Relaxed structures: Y2MnNi4As3

In Y2MnNi4As3, every Ni atom was replaced by Cu, Pd or Pt. Each began in the structure of Y2MnNi4As3, and the atoms and the lattice relaxed within its symmetry.

Y2MnPt4As3 (P-4m2), held on the lattice of Y2MnNi4As3, spin-polarized, relaxed in PBEsol:
{"group": "P-4m2", "cell": {"a": 3.929, "c": 9.828}, "sites": [["As", "1b", 0.5, 0.5, 0], ["As", "2g", 0, 0.5, 0.6409], ["Mn", "1a", 0, 0, 0], ["Pt", "1c", 0.5, 0.5, 0.5], ["Pt", "1d", 0, 0, 0.5], ["Pt", "2g", 0, 0.5, 0.8679], ["Y", "2g", 0, 0.5, 0.254]]}
